Relaxed structures from a DFT study of Ir on In's site in In2O3 (Ia-3)

They can include metastable forms and reference structures, such as a clean host or a free molecule. Learned potentials proposed many of the starting structures, and made any amorphous part.

A periodic cell (In31IrO48, charge +3, atomic moments summing to 0.9 μB), relaxed in r2SCAN:
80
Lattice="0 0 -10.1568 0 10.1568 0 10.1568 0 0" pbc="T T T"
O 6.498 3.732 -9.172
O 1.414 6.475 -9.164
O 8.804 8.813 -9.178
O 3.385 1.171 -8.988
O 6.022 6.509 -8.855
O 9.181 1.413 -8.822
O 0.952 3.692 -8.821
O 6.369 0.974 -8.73
O 3.728 4.008 -8.722
O 8.793 6.044 -8.734
O 4.08 8.862 -8.725
O 1.492 9.25 -8.649
In 5.127 2.558 -7.917
In 10.111 7.567 -7.925
Ir 2.87 0 -7.618
In 7.963 0 -7.618
In 2.197 5.078 -7.619
In 7.267 5.078 -7.618
In 10.111 2.589 -7.311
In 5.125 7.599 -7.32
O 1.492 0.906 -6.587
O 4.079 1.296 -6.514
O 8.793 4.113 -6.503
O 3.728 6.147 -6.514
O 6.368 9.183 -6.507
O 6.022 3.648 -6.381
O 0.954 6.463 -6.415
O 9.181 8.743 -6.415
O 3.385 8.984 -6.25
O 8.805 1.343 -6.058
O 1.415 3.682 -6.073
O 6.498 6.425 -6.064
In 5.145 0.04 -5.061
In 2.558 2.217 -5.051
In 7.639 2.892 -5.066
In 5.095 5.113 -5.055
In 10.139 5.055 -5.069
In 2.474 7.219 -5.063
In 7.619 7.939 -5.063
In 10.136 10.138 -5.042
O 6.537 1.354 -4.106
O 3.667 3.754 -4.117
O 8.735 6.414 -4.109
O 1.463 8.814 -4.122
O 0.992 1.401 -3.761
O 4.082 6.541 -3.756
O 6.031 8.737 -3.754
O 3.766 0.964 -3.696
O 9.194 3.643 -3.741
O 6.422 4.118 -3.65
O 1.322 6.032 -3.646
O 8.822 9.169 -3.639
In 5.102 2.559 -2.879
In 10.155 7.607 -2.866
In 2.234 0 -2.54
In 7.288 0 -2.54
In 2.874 5.078 -2.54
In 7.967 5.078 -2.541
In 10.155 2.549 -2.215
In 5.101 7.598 -2.201
O 8.821 0.987 -1.44
O 1.322 4.125 -1.435
O 6.422 6.039 -1.431
O 3.765 9.193 -1.385
O 6.031 1.419 -1.327
O 4.082 3.616 -1.325
O 9.194 6.514 -1.339
O 0.991 8.756 -1.319
O 1.463 1.343 -0.957
O 8.735 3.744 -0.972
O 3.668 6.403 -0.964
O 6.537 8.803 -0.973
In 10.135 0.019 -0.038
In 7.619 2.218 -0.018
In 2.474 2.939 -0.017
In 5.095 5.044 -0.025
In 10.139 5.101 -0.012
In 7.638 7.265 -0.013
In 2.558 7.938 -0.029
In 5.146 10.117 -0.019

A periodic cell (In31IrO48, charge +3, atomic moments summing to 2.8 μB), relaxed in r2SCAN:
80
Lattice="0 0 -10.1568 0 10.1568 0 10.1568 0 0" pbc="T T T"
O 6.506 3.743 -9.182
O 1.423 6.494 -9.159
O 8.815 8.819 -9.175
O 3.396 1.228 -9.056
O 9.184 1.415 -8.824
O 0.953 3.708 -8.822
O 6.015 6.524 -8.844
O 6.376 0.983 -8.736
O 3.732 4.037 -8.73
O 8.796 6.05 -8.732
O 4.092 8.904 -8.69
O 1.506 9.264 -8.609
In 5.119 2.571 -7.954
In 10.117 7.571 -7.917
Ir 2.921 0 -7.618
In 7.962 0 -7.619
In 2.203 5.079 -7.619
In 7.269 5.078 -7.619
In 10.117 2.587 -7.32
In 5.116 7.587 -7.284
O 1.506 0.894 -6.628
O 4.09 1.254 -6.549
O 8.795 4.106 -6.504
O 3.732 6.119 -6.506
O 6.376 9.175 -6.501
O 6.014 3.632 -6.392
O 0.953 6.448 -6.415
O 9.183 8.74 -6.413
O 3.396 8.928 -6.183
O 8.816 1.337 -6.062
O 1.424 3.663 -6.077
O 6.506 6.414 -6.055
In 7.634 2.878 -5.075
In 5.094 5.103 -5.055
In 10.138 5.05 -5.066
In 2.476 7.226 -5.061
In 7.626 7.934 -5.058
In 2.549 2.217 -5.039
In 5.126 10.148 -5.049
In 10.139 10.128 -5.043
O 6.518 1.339 -4.122
O 3.666 3.744 -4.12
O 8.736 6.408 -4.105
O 1.44 8.809 -4.099
O 0.986 1.406 -3.777
O 3.753 0.955 -3.71
O 9.188 3.638 -3.745
O 6.424 4.112 -3.656
O 4.086 6.532 -3.748
O 6.036 8.721 -3.741
O 1.322 6.026 -3.646
O 8.816 9.168 -3.637
In 5.1 2.56 -2.888
In 10.152 7.604 -2.863
In 2.213 0 -2.54
In 7.286 0 -2.54
In 2.874 5.078 -2.54
In 7.963 5.079 -2.54
In 10.153 2.552 -2.217
In 5.099 7.597 -2.192
O 8.815 0.988 -1.442
O 1.322 4.13 -1.434
O 6.424 6.045 -1.425
O 3.753 9.201 -1.372
O 6.037 1.435 -1.34
O 4.086 3.625 -1.332
O 9.188 6.519 -1.335
O 0.985 8.75 -1.302
O 1.44 1.347 -0.98
O 8.737 3.749 -0.976
O 3.667 6.412 -0.96
O 6.518 8.817 -0.958
In 5.126 0.009 -0.032
In 10.139 0.028 -0.037
In 7.627 2.224 -0.022
In 2.477 2.931 -0.02
In 5.095 5.053 -0.025
In 10.138 5.107 -0.014
In 7.634 7.277 -0.005
In 2.55 7.94 -0.041

A periodic cell (In63IrO96), relaxed in r2SCAN:
160
Lattice="-10.1568 -10.1568 0 -10.1568 0 -10.1568 0 -10.1568 -10.1568" pbc="T T T"
O -11.501 -11.459 -19.384
O -14.257 -13.799 -18.977
O -16.586 -16.209 -18.893
In -13.039 -15.229 -17.777
In -12.339 -10.176 -17.787
In -10.151 -7.642 -17.452
In -15.238 -12.698 -17.43
O -16.581 -14.267 -16.66
O -13.891 -11.13 -16.664
O -8.817 -9.2 -16.66
O -16.209 -18.894 -16.586
O -14.267 -16.66 -16.58
O -11.126 -11.594 -16.576
O -18.893 -16.585 -16.209
O -13.815 -13.896 -16.204
O -11.582 -8.817 -16.223
In -12.698 -17.431 -15.238
In -15.239 -15.24 -15.239
In -17.778 -13.039 -15.229
In -12.699 -12.357 -15.235
In -10.162 -10.16 -15.238
In -7.617 -7.965 -15.238
O -13.799 -18.977 -14.256
O -16.66 -16.581 -14.267
O -11.581 -13.895 -14.267
O -8.734 -11.499 -14.266
O -13.807 -8.815 -14.269
O -11.13 -16.664 -13.891
O -16.205 -13.815 -13.896
O -14.267 -11.581 -13.895
O -9.19 -8.735 -13.896
O -11.124 -6.503 -13.895
O -13.896 -16.205 -13.814
O -18.978 -14.257 -13.799
O -8.815 -14.269 -13.807
O -11.5 -11.127 -13.812
O -6.418 -9.189 -13.811
In -15.229 -17.778 -13.039
In -10.157 -12.696 -13.04
In -17.431 -15.239 -12.698
In -12.356 -15.236 -12.698
In -13.041 -10.158 -12.696
In -7.961 -10.158 -12.697
In -2.861 -10.163 -12.672
In -12.348 -5.076 -12.696
In -15.236 -12.699 -12.357
In -10.155 -7.617 -12.352
In -10.176 -17.788 -12.339
In -5.076 -12.697 -12.349
O -8.817 -16.224 -11.582
O -13.895 -14.267 -11.581
O -16.577 -11.126 -11.593
O -6.417 -11.124 -11.579
O -11.498 -9.187 -11.582
O -8.814 -6.047 -11.58
O -11.46 -19.384 -11.502
O -11.127 -13.813 -11.5
O -9.187 -11.582 -11.498
O -19.384 -11.5 -11.458
O -14.267 -8.734 -11.499
O -4.09 -8.732 -11.497
O -6.044 -6.507 -11.498
O -11.114 -3.654 -11.496
O -11.594 -16.577 -11.126
O -16.663 -13.892 -11.13
O -6.502 -13.896 -11.125
O -13.813 -11.501 -11.126
O -3.654 -11.497 -11.114
O -8.731 -8.816 -11.126
O -11.579 -6.418 -11.124
In -7.642 -17.453 -10.151
In -10.16 -15.238 -10.161
In -12.697 -13.041 -10.157
In -7.616 -12.353 -10.155
In -17.787 -12.34 -10.176
In -15.238 -10.162 -10.16
In -10.157 -10.157 -10.157
In -5.075 -10.152 -10.153
Ir -0.001 -10.154 -10.156
In -12.697 -7.961 -10.158
In -7.617 -7.273 -10.156
In -10.153 -5.076 -10.152
In -5.078 -5.079 -10.156
In -12.672 -2.861 -10.162
In -2.526 -7.974 -10.137
O -8.734 -13.896 -9.19
O -11.582 -11.498 -9.187
O -16.66 -8.817 -9.199
O -6.501 -8.813 -9.187
O -13.811 -6.418 -9.188
O -3.65 -6.423 -9.184
O -8.72 -3.737 -9.188
O -0.93 -8.811 -8.853
O -9.199 -16.66 -8.816
O -14.27 -13.807 -8.815
O -16.223 -11.582 -8.817
O -6.047 -11.58 -8.814
O -11.126 -8.732 -8.816
O -9.187 -6.501 -8.813
O -8.855 -0.93 -8.813
O -11.499 -14.267 -8.733
O -8.815 -11.126 -8.731
O -13.897 -9.19 -8.734
O -3.737 -9.187 -8.72
O -6.418 -6.046 -8.732
O -11.497 -4.09 -8.731
In -10.158 -12.697 -7.961
In -15.238 -7.617 -7.964
In -5.078 -7.615 -7.956
In -10.137 -2.526 -7.974
In -7.965 -15.238 -7.617
In -17.453 -10.152 -7.642
In -12.353 -10.155 -7.616
In -7.273 -10.156 -7.617
In -7.957 -5.078 -7.615
In -2.883 -5.075 -7.615
In -10.156 -7.617 -7.273
In -5.085 -2.536 -7.274
O -13.896 -11.125 -6.502
O -8.813 -9.187 -6.501
O -1.336 -6.057 -6.514
O -11.498 -6.045 -6.506
O -6.418 -4.109 -6.499
O -9.189 -13.811 -6.418
O -11.123 -11.579 -6.417
O -6.046 -8.733 -6.418
O -4.109 -6.498 -6.417
O -9.184 -3.65 -6.422
O -6.514 -1.337 -6.057
O -6.506 -11.499 -6.044
O -11.58 -8.815 -6.047
O -8.733 -6.419 -6.046
O -3.654 -3.733 -6.046
In -12.697 -12.349 -5.076
In -10.152 -10.153 -5.076
In -5.078 -10.157 -5.078
In -7.615 -7.957 -5.078
In -2.536 -7.275 -5.084
In -10.157 -5.079 -5.078
In -5.074 -5.074 -5.074
In 0 -5.079 -5.078
In -7.615 -2.883 -5.075
In -5.078 0 -5.078
O -8.732 -11.497 -4.09
O -6.499 -6.418 -4.109
O -1.42 -3.728 -4.104
O -11.497 -11.114 -3.654
O -9.188 -8.72 -3.737
O -3.733 -6.047 -3.653
O -6.047 -3.654 -3.733
O -4.104 -1.42 -3.728
O -6.422 -9.184 -3.65
In -10.162 -12.672 -2.86
In -5.075 -7.615 -2.883
In -7.974 -10.138 -2.527
In -7.275 -5.085 -2.535
O -3.728 -4.105 -1.42
O -6.057 -6.515 -1.336
O -8.812 -8.855 -0.929
In -5.078 -5.079 0

A periodic cell (In63IrO96, charge +2, atomic moments summing to 1.9 μB), relaxed in r2SCAN:
160
Lattice="-10.1568 -10.1568 0 -10.1568 0 -10.1568 0 -10.1568 -10.1568" pbc="T T T"
O -11.49 -11.408 -19.452
O -14.253 -13.792 -18.984
O -16.58 -16.206 -18.883
In -13.041 -15.224 -17.776
In -12.361 -10.164 -17.761
In -15.246 -12.699 -17.433
In -10.13 -7.622 -17.425
O -16.579 -14.262 -16.657
O -13.892 -11.131 -16.667
O -8.81 -9.212 -16.675
O -16.198 -18.877 -16.576
O -14.259 -16.657 -16.579
O -11.127 -11.584 -16.623
O -11.569 -8.813 -16.252
O -18.884 -16.586 -16.202
O -13.817 -13.893 -16.209
In -12.698 -17.435 -15.247
In -15.238 -15.24 -15.241
In -17.776 -13.04 -15.225
In -12.706 -12.365 -15.235
In -10.155 -10.161 -15.235
In -7.61 -7.96 -15.224
O -13.791 -18.986 -14.251
O -16.651 -16.582 -14.261
O -11.582 -13.898 -14.269
O -8.738 -11.5 -14.267
O -13.802 -8.818 -14.277
O -11.128 -16.67 -13.891
O -16.206 -13.821 -13.894
O -14.269 -11.582 -13.897
O -9.187 -8.735 -13.904
O -11.124 -6.505 -13.901
O -13.89 -16.212 -13.819
O -18.982 -14.253 -13.793
O -8.818 -14.279 -13.802
O -11.502 -11.133 -13.834
O -6.407 -9.189 -13.802
In -15.217 -17.777 -13.037
In -10.158 -12.704 -13.036
In -17.431 -15.251 -12.705
In -12.362 -15.244 -12.708
In -13.038 -10.158 -12.699
In -7.96 -10.16 -12.694
In -2.902 -10.197 -12.7
In -12.353 -5.083 -12.704
In -10.145 -17.755 -12.364
In -15.227 -12.713 -12.367
In -5.091 -12.705 -12.351
In -10.154 -7.617 -12.354
O -8.809 -16.259 -11.569
O -13.891 -14.28 -11.58
O -16.61 -11.141 -11.588
O -6.41 -11.122 -11.576
O -11.498 -9.188 -11.585
O -8.813 -6.039 -11.574
O -11.127 -13.857 -11.503
O -9.189 -11.587 -11.498
O -14.271 -8.741 -11.499
O -4.024 -8.742 -11.5
O -6.032 -6.518 -11.495
O -11.112 -3.639 -11.5
O -11.385 -19.523 -11.439
O -19.44 -11.46 -11.443
O -11.572 -16.669 -11.133
O -16.667 -13.902 -11.134
O -6.509 -13.903 -11.124
O -13.831 -11.509 -11.128
O -3.646 -11.497 -11.112
O -8.73 -8.812 -11.126
O -11.579 -6.41 -11.126
In -12.696 -13.043 -10.157
In -17.757 -12.358 -10.197
In -7.618 -12.354 -10.151
In -15.238 -10.16 -10.162
In -10.157 -10.157 -10.156
In -5.076 -10.153 -10.151
In -12.696 -7.96 -10.162
In -7.618 -7.27 -10.156
In -10.157 -5.068 -10.164
In -5.078 -5.078 -10.156
In -12.696 -2.884 -10.186
In -7.617 -17.429 -10.127
In -10.157 -15.246 -10.149
In -2.557 -7.955 -10.116
O -8.735 -13.904 -9.187
O -11.584 -11.501 -9.187
O -16.668 -8.817 -9.201
O -6.483 -8.804 -9.184
O -13.804 -6.41 -9.189
O -3.647 -6.412 -9.179
O -8.742 -3.645 -9.18
O -0.874 -8.853 -8.87
O -8.929 -0.79 -8.873
O -9.202 -16.675 -8.813
O -14.282 -13.796 -8.818
O -16.289 -11.571 -8.813
O -6.043 -11.572 -8.814
O -11.124 -8.726 -8.815
O -9.187 -6.456 -8.81
O -11.5 -14.275 -8.739
O -8.815 -11.125 -8.727
O -13.904 -9.192 -8.737
O -3.703 -9.173 -8.725
O -6.423 -6.034 -8.733
O -11.505 -4.055 -8.744
In -10.159 -12.696 -7.959
In -15.223 -7.609 -7.962
In -5.086 -7.6 -7.945
In -10.169 -2.559 -7.949
In -7.96 -15.23 -7.609
In -12.354 -10.154 -7.619
In -7.276 -10.155 -7.614
In -17.411 -10.116 -7.613
In -7.952 -5.07 -7.605
In -2.882 -5.063 -7.608
In -10.156 -7.61 -7.277
In -5.097 -2.536 -7.276
O -13.906 -11.125 -6.511
O -8.812 -9.181 -6.478
O -1.332 -6.06 -6.519
O -11.496 -6.034 -6.511
O -6.424 -4.102 -6.494
O -9.189 -13.808 -6.412
O -11.127 -11.579 -6.409
O -6.045 -8.731 -6.416
O -4.108 -6.493 -6.418
O -9.185 -3.644 -6.422
O -3.662 -3.731 -6.052
O -6.522 -1.327 -6.061
O -6.512 -11.496 -6.036
O -11.576 -8.813 -6.046
O -8.732 -6.416 -6.044
In -12.704 -12.353 -5.089
In -10.159 -10.153 -5.078
In -5.078 -10.157 -5.078
In -7.607 -7.949 -5.078
In -2.537 -7.273 -5.088
In -10.157 -5.078 -5.078
In -5.075 -5.073 -5.072
In 0 -5.078 -5.078
In -7.615 -2.878 -5.066
In -5.078 0 -5.078
O -8.745 -11.501 -4.061
O -6.497 -6.42 -4.104
O -1.429 -3.728 -4.111
O -9.187 -8.729 -3.69
O -3.735 -6.052 -3.656
O -6.055 -3.657 -3.734
O -4.115 -1.437 -3.736
O -11.503 -11.102 -3.638
O -6.422 -9.182 -3.646
In -10.183 -12.691 -2.888
In -5.068 -7.614 -2.88
In -7.953 -10.15 -2.552
In -7.272 -5.09 -2.537
O -3.734 -4.108 -1.43
O -6.06 -6.521 -1.329
O -8.824 -8.905 -0.861
In -5.079 -5.078 0
Ir 0 0 0

A periodic cell (In63IrO96, charge +1, atomic moments summing to 1 μB), relaxed in r2SCAN:
160
Lattice="-10.1568 -10.1568 0 -10.1568 0 -10.1568 0 -10.1568 -10.1568" pbc="T T T"
O -11.449 -11.449 -19.438
O -14.254 -13.793 -18.982
O -16.585 -16.204 -18.887
In -13.039 -15.223 -17.777
In -12.346 -10.178 -17.779
In -15.246 -12.7 -17.432
In -10.135 -7.626 -17.441
O -16.583 -14.262 -16.656
O -13.895 -11.129 -16.673
O -8.819 -9.197 -16.671
O -16.21 -18.89 -16.585
O -14.265 -16.657 -16.581
O -11.138 -11.583 -16.616
O -11.579 -8.813 -16.27
O -18.886 -16.58 -16.208
O -13.82 -13.894 -16.207
In -12.701 -17.431 -15.244
In -15.243 -15.24 -15.24
In -17.778 -13.038 -15.219
In -12.707 -12.359 -15.241
In -10.16 -10.159 -15.246
In -7.615 -7.963 -15.234
O -13.796 -18.979 -14.255
O -16.662 -16.579 -14.264
O -11.582 -13.891 -14.274
O -8.739 -11.497 -14.273
O -13.801 -8.816 -14.278
O -11.132 -16.665 -13.897
O -16.21 -13.817 -13.893
O -14.273 -11.581 -13.896
O -9.193 -8.736 -13.904
O -11.124 -6.509 -13.904
O -13.898 -16.204 -13.818
O -18.983 -14.253 -13.791
O -8.817 -14.274 -13.8
O -11.505 -11.123 -13.834
O -6.415 -9.187 -13.81
In -15.228 -17.776 -13.041
In -10.159 -12.693 -13.042
In -17.434 -15.243 -12.695
In -12.364 -15.227 -12.708
In -13.041 -10.157 -12.699
In -7.959 -10.16 -12.698
In -2.871 -10.169 -12.682
In -12.349 -5.085 -12.699
In -15.246 -12.699 -12.36
In -5.078 -12.7 -12.351
In -10.153 -7.619 -12.354
In -10.187 -17.771 -12.348
O -8.813 -16.251 -11.576
O -13.901 -14.264 -11.584
O -16.626 -11.125 -11.583
O -6.41 -11.125 -11.58
O -11.5 -9.188 -11.584
O -8.814 -6.049 -11.575
O -11.454 -19.398 -11.498
O -11.131 -13.814 -11.505
O -9.186 -11.582 -11.5
O -14.27 -8.736 -11.499
O -4.079 -8.737 -11.5
O -6.039 -6.508 -11.496
O -11.107 -3.649 -11.495
O -19.447 -11.487 -11.4
O -11.594 -16.58 -11.136
O -16.669 -13.889 -11.128
O -6.504 -13.901 -11.125
O -13.837 -11.499 -11.13
O -3.638 -11.499 -11.109
O -8.727 -8.817 -11.126
O -11.578 -6.414 -11.123
In -10.162 -15.232 -10.164
In -12.702 -13.035 -10.159
In -17.775 -12.355 -10.153
In -7.616 -12.352 -10.156
In -15.243 -10.154 -10.159
In -10.157 -10.156 -10.157
In -5.07 -10.159 -10.154
In -12.697 -7.961 -10.158
In -2.538 -7.958 -10.161
In -7.611 -7.277 -10.154
In -5.078 -5.078 -10.157
In -12.682 -2.88 -10.176
In -7.631 -17.433 -10.137
In -10.151 -5.081 -10.149
O -8.735 -13.899 -9.19
O -11.586 -11.496 -9.187
O -16.675 -8.814 -9.205
O -6.476 -8.814 -9.184
O -13.809 -6.412 -9.188
O -3.644 -6.424 -9.185
O -8.72 -3.732 -9.178
O -0.866 -8.826 -8.913
O -9.206 -16.664 -8.818
O -14.274 -13.805 -8.817
O -16.234 -11.576 -8.813
O -6.044 -11.577 -8.814
O -11.127 -8.731 -8.814
O -9.182 -6.499 -8.808
O -8.859 -0.915 -8.815
O -11.499 -14.264 -8.738
O -8.814 -11.125 -8.729
O -13.903 -9.188 -8.733
O -3.687 -9.188 -8.73
O -6.412 -6.049 -8.729
O -11.501 -4.061 -8.737
In -10.16 -12.694 -7.96
In -15.235 -7.613 -7.962
In -5.067 -7.614 -7.953
In -10.127 -2.542 -7.965
In -7.964 -15.227 -7.614
In -12.354 -10.153 -7.615
In -7.272 -10.155 -7.615
In -17.442 -10.143 -7.631
In -7.949 -5.086 -7.605
In -2.879 -5.071 -7.618
In -10.155 -7.62 -7.271
In -5.085 -2.537 -7.273
O -13.898 -11.126 -6.503
O -8.808 -9.19 -6.479
O -1.33 -6.06 -6.522
O -11.496 -6.039 -6.513
O -6.416 -4.109 -6.495
O -9.189 -13.804 -6.41
O -11.12 -11.577 -6.409
O -6.04 -8.732 -6.417
O -4.104 -6.495 -6.42
O -9.181 -3.648 -6.416
O -6.517 -1.334 -6.058
O -6.513 -11.496 -6.035
O -11.575 -8.816 -6.04
O -8.732 -6.422 -6.039
O -3.651 -3.734 -6.05
In -12.698 -12.35 -5.079
In -10.153 -10.154 -5.067
In -5.078 -10.156 -5.078
In -7.607 -7.954 -5.073
In -2.535 -7.275 -5.094
In -10.157 -5.078 -5.078
In -5.071 -5.073 -5.074
In 0 -5.078 -5.078
In -7.613 -2.882 -5.069
In -5.078 0 -5.078
O -6.493 -6.419 -4.107
O -1.427 -3.733 -4.105
O -8.735 -11.5 -4.043
O -9.175 -8.73 -3.697
O -3.73 -6.051 -3.657
O -6.048 -3.656 -3.732
O -4.104 -1.423 -3.728
O -11.494 -11.116 -3.642
O -6.419 -9.184 -3.64
In -10.179 -12.687 -2.872
In -5.068 -7.613 -2.881
In -7.967 -10.135 -2.534
In -7.274 -5.09 -2.536
O -3.728 -4.109 -1.426
O -6.059 -6.52 -1.331
O -8.865 -8.864 -0.875
In -5.078 -5.078 0
Ir 0.001 0 0.001

A periodic cell (In63IrO96, charge +3, atomic moments summing to 2.8 μB), relaxed in r2SCAN:
160
Lattice="-10.1568 -10.1568 0 -10.1568 0 -10.1568 0 -10.1568 -10.1568" pbc="T T T"
O -11.453 -11.396 -19.512
O -14.253 -13.791 -18.986
O -16.578 -16.197 -18.875
In -13.041 -15.222 -17.776
In -12.371 -10.163 -17.741
In -15.252 -12.702 -17.434
In -10.113 -7.605 -17.405
O -16.579 -14.258 -16.651
O -11.135 -11.574 -16.66
O -13.896 -11.132 -16.666
O -8.81 -9.206 -16.674
O -16.197 -18.875 -16.578
O -14.258 -16.651 -16.579
O -11.562 -8.809 -16.276
O -18.874 -16.578 -16.197
O -13.819 -13.89 -16.21
In -12.702 -17.434 -15.252
In -15.24 -15.239 -15.239
In -17.776 -13.04 -15.221
In -12.717 -12.368 -15.231
In -10.15 -10.157 -15.236
In -7.604 -7.958 -15.22
O -13.792 -18.985 -14.252
O -16.652 -16.579 -14.258
O -11.58 -13.892 -14.276
O -8.742 -11.5 -14.273
O -13.798 -8.819 -14.283
O -11.132 -16.666 -13.896
O -16.211 -13.82 -13.89
O -14.277 -11.58 -13.892
O -11.507 -11.13 -13.854
O -9.185 -8.734 -13.904
O -11.123 -6.511 -13.906
O -13.89 -16.21 -13.819
O -18.985 -14.252 -13.791
O -8.82 -14.283 -13.798
O -6.408 -9.19 -13.802
In -15.222 -17.776 -13.04
In -10.157 -12.701 -13.039
In -17.434 -15.252 -12.702
In -12.368 -15.23 -12.717
In -13.039 -10.157 -12.701
In -7.959 -10.161 -12.695
In -2.908 -10.2 -12.708
In -12.355 -5.094 -12.71
In -10.163 -17.741 -12.371
In -15.231 -12.717 -12.368
In -5.094 -12.71 -12.355
In -10.152 -7.619 -12.354
O -8.809 -16.276 -11.562
O -13.892 -14.276 -11.58
O -16.659 -11.135 -11.574
O -6.409 -11.128 -11.579
O -11.5 -9.19 -11.587
O -8.813 -6.04 -11.571
O -11.396 -19.51 -11.453
O -11.131 -13.854 -11.507
O -9.19 -11.587 -11.5
O -4.037 -8.751 -11.503
O -14.273 -8.742 -11.5
O -6.03 -6.515 -11.494
O -11.106 -3.639 -11.503
O -19.512 -11.452 -11.395
O -11.574 -16.659 -11.135
O -16.666 -13.896 -11.132
O -6.511 -13.906 -11.123
O -13.854 -11.507 -11.131
O -3.639 -11.503 -11.107
O -8.726 -8.813 -11.123
O -11.579 -6.409 -11.128
In -12.702 -13.039 -10.157
In -17.741 -12.371 -10.163
In -7.619 -12.354 -10.152
In -10.157 -10.157 -10.157
In -5.078 -10.164 -10.156
In -15.236 -10.149 -10.156
In -12.695 -7.959 -10.161
In -2.573 -7.942 -10.15
In -7.612 -7.274 -10.156
In -10.156 -5.078 -10.163
In -5.078 -5.078 -10.157
In -12.709 -2.908 -10.2
In -7.605 -17.405 -10.113
In -10.157 -15.235 -10.15
O -8.734 -13.904 -9.185
O -11.587 -11.5 -9.19
O -16.675 -8.81 -9.206
O -6.459 -8.806 -9.182
O -13.803 -6.407 -9.19
O -3.647 -6.417 -9.181
O -8.739 -3.654 -9.178
O -0.802 -8.861 -8.918
O -8.918 -0.803 -8.86
O -9.207 -16.674 -8.81
O -14.283 -13.798 -8.819
O -16.276 -11.562 -8.809
O -6.04 -11.571 -8.813
O -11.124 -8.726 -8.813
O -9.183 -6.459 -8.806
O -11.504 -4.037 -8.751
O -11.501 -14.273 -8.742
O -8.813 -11.123 -8.726
O -13.904 -9.185 -8.734
O -3.654 -9.178 -8.739
O -6.421 -6.037 -8.733
In -10.161 -12.694 -7.959
In -15.22 -7.603 -7.958
In -5.083 -7.596 -7.945
In -10.15 -2.572 -7.942
In -7.958 -15.219 -7.604
In -12.354 -10.152 -7.619
In -7.274 -10.156 -7.612
In -17.405 -10.113 -7.605
In -7.946 -5.083 -7.596
In -2.88 -5.061 -7.611
In -10.156 -7.612 -7.274
In -5.092 -2.537 -7.272
O -13.906 -11.123 -6.511
O -8.806 -9.183 -6.459
O -1.328 -6.061 -6.521
O -11.494 -6.031 -6.515
O -6.424 -4.103 -6.494
O -9.191 -13.802 -6.407
O -11.128 -11.579 -6.409
O -6.037 -8.733 -6.421
O -4.103 -6.493 -6.423
O -9.182 -3.647 -6.417
O -3.662 -3.734 -6.055
O -6.522 -1.328 -6.061
O -6.515 -11.494 -6.03
O -11.571 -8.813 -6.04
O -8.733 -6.421 -6.037
In -12.71 -12.355 -5.093
In -10.164 -10.156 -5.077
In -5.078 -10.156 -5.078
In -7.596 -7.945 -5.082
In -2.537 -7.273 -5.092
In -10.157 -5.078 -5.078
In -5.074 -5.074 -5.074
In 0 -5.078 -5.078
In -7.611 -2.879 -5.061
In -5.078 0 -5.078
O -6.494 -6.423 -4.103
O -1.439 -3.736 -4.116
O -8.752 -11.504 -4.037
O -9.179 -8.739 -3.654
O -3.734 -6.055 -3.661
O -6.055 -3.662 -3.734
O -4.116 -1.438 -3.735
O -11.503 -11.107 -3.639
O -6.417 -9.181 -3.647
In -10.2 -12.709 -2.908
In -5.061 -7.611 -2.879
In -7.942 -10.15 -2.572
In -7.273 -5.091 -2.537
O -3.735 -4.117 -1.438
O -6.061 -6.522 -1.327
O -8.861 -8.917 -0.801
In -5.078 -5.078 0
Ir 0 0 0

A periodic cell (In31IrO48, charge +3, net moment 3 μB), relaxed in HSE06:
80
Lattice="0 0 -10.1568 0 10.1568 0 10.1568 0 0" pbc="T T T"
In 2.573 7.941 -10.155
In 2.559 2.908 -10.109
O 8.871 8.938 -9.386
O 3.687 1.357 -9.203
O 6.512 3.747 -9.186
O 1.403 6.5 -9.179
O 9.381 1.284 -8.941
O 1.217 9.382 -8.874
O 6.499 0.98 -8.754
O 0.955 3.688 -8.801
O 8.796 6.125 -8.769
O 6.043 6.529 -8.835
O 4.031 8.766 -8.8
O 3.733 4.124 -8.721
In 5.091 2.572 -7.946
In 10.152 7.583 -7.944
In 2.907 0.05 -7.6
In 7.94 0.004 -7.585
In 2.212 5.092 -7.587
In 7.272 5.104 -7.615
In 0.049 2.56 -7.25
In 5.051 7.612 -7.276
O 1.357 0.956 -6.47
O 8.831 4.112 -6.532
O 3.731 6.064 -6.49
O 9.175 8.752 -6.503
O 6.408 9.183 -6.515
O 4.123 1.438 -6.425
O 6.062 3.669 -6.426
O 0.972 6.512 -6.412
O 8.765 1.359 -6.127
O 6.486 6.424 -6.066
O 1.437 3.734 -6.035
O 3.626 8.832 -6.047
In 5.077 0 -5.081
In 10.155 0 -5.081
In 2.571 2.213 -5.067
In 7.611 2.883 -5.107
In 5.077 5.078 -5.081
In 10.155 5.078 -5.081
In 2.543 7.273 -5.055
In 7.583 7.943 -5.095
O 6.528 1.324 -4.115
O 3.668 3.733 -4.096
O 8.717 6.422 -4.127
O 1.389 8.797 -4.035
O 0.979 1.404 -3.659
O 9.182 3.644 -3.75
O 6.423 4.092 -3.672
O 4.092 6.487 -3.735
O 6.031 8.718 -3.736
O 8.798 9.2 -3.691
O 3.746 0.973 -3.647
O 1.324 6.044 -3.63
In 5.103 2.543 -2.886
In 10.105 7.596 -2.912
In 7.942 5.064 -2.575
In 7.247 10.106 -2.562
In 2.214 10.152 -2.576
In 2.882 5.052 -2.547
In 0.003 2.573 -2.218
In 5.063 7.584 -2.216
O 6.123 1.39 -1.362
O 1.358 4.032 -1.393
O 6.421 6.032 -1.441
O 9.2 6.468 -1.361
O 3.656 9.176 -1.407
O 8.937 0.774 -1.288
O 4.111 3.627 -1.327
O 0.773 8.872 -1.22
O 8.751 3.656 -0.983
O 3.643 6.409 -0.976
O 6.468 8.799 -0.959
O 1.283 1.218 -0.776
In 7.596 7.248 -0.053
In 5.077 0 -0.003
Ir 10.155 0 -0.003
In 7.582 2.215 -0.006
In 5.077 5.078 -0.003
In 10.155 5.078 -0.003
